Monoclinic Cu4Mn2SiGeS8 from first principles

Cu4Mn2SiGeS8 was modelled from Cu2MnGeS4 (Pmn21) by replacing 50% of the Ge by Si in an ordered pattern.

Method
VASP relaxed the cell in r2SCAN, with PBE PAW potentials (Si, S, Mn_pv, Cu, Ge_d), a 500 eV cutoff, Gaussian smearing of 0.02 eV. That geometry also served for the hybrid HSEsol (VASP).

Computing times, on virtual CPUs of a shared server
Method | k-points | One run
r2SCAN (VASP) | 3×4×4 | not given
r2SCAN (GPAW) | 3×4×4 | 11 min on 8 CPUs
rSCAN (GPAW) | 3×4×4 | 16 min on 8 CPUs
HSEsol (VASP) | 2×2×2 | not given
One run is the wall time to compute the 16-atom cell from scratch, at fixed geometry with those k-points, plus any analysis of its bands, orbitals and charges, which differs between methods.

The formation energy's elemental references include antiferromagnetic fcc Mn and the S8 molecule. Bulk Cu4Mn2SiGeS8 was computed with parallel spins. At its relaxed geometry under PBE, one antiparallel start ends within 15 meV per magnetic atom, so the true order is left open.

Properties
Band gap (eV): r2SCAN gives 0.93, HSEsol gives 1.95
Formation energy (eV/atom): r2SCAN gives −0.669
Spin moment per atom (μB): r2SCAN gives 0.62, HSEsol gives 0.62
Volume per atom (Å³): r2SCAN gives 18.70

In r2SCAN the valence edge is mainly Cu d and S p. PBE in the program VASP disagrees on the formation energy, giving −0.458 eV/atom. Local-orbital LDA in the program SIESTA disagrees on the band gap, giving 0.35 eV.

Stability
At 0 K, the machine-learned potential MACE-MPA-0 finds no imaginary vibration in a supercell of 64 atoms.

Structure
The crystal is monoclinic (Pm). Its primitive cell in POSCAR format:
Cu4Mn2SiGeS8
1.0
0 7.5325 0
0.0024 0 6.4222
6.1852 0 0.0023
S Mn Cu Si Ge
8 2 4 1 1
Direct
0.2706 0.6654 0.3792
0.2401 0.3411 0.8777
0.7599 0.3411 0.8777
0.7294 0.6654 0.3792
0 0.1903 0.366
0 0.8426 0.893
0.5 0.8128 0.8475
0.5 0.1428 0.3936
0 0.8399 0.5022
0.5 0.1553 0.0031
0.2513 0.6754 0.0091
0.7487 0.6754 0.0091
0.7467 0.3264 0.5107
0.2533 0.3264 0.5107
0.5 0.8255 0.5007
0 0.1744 0.0034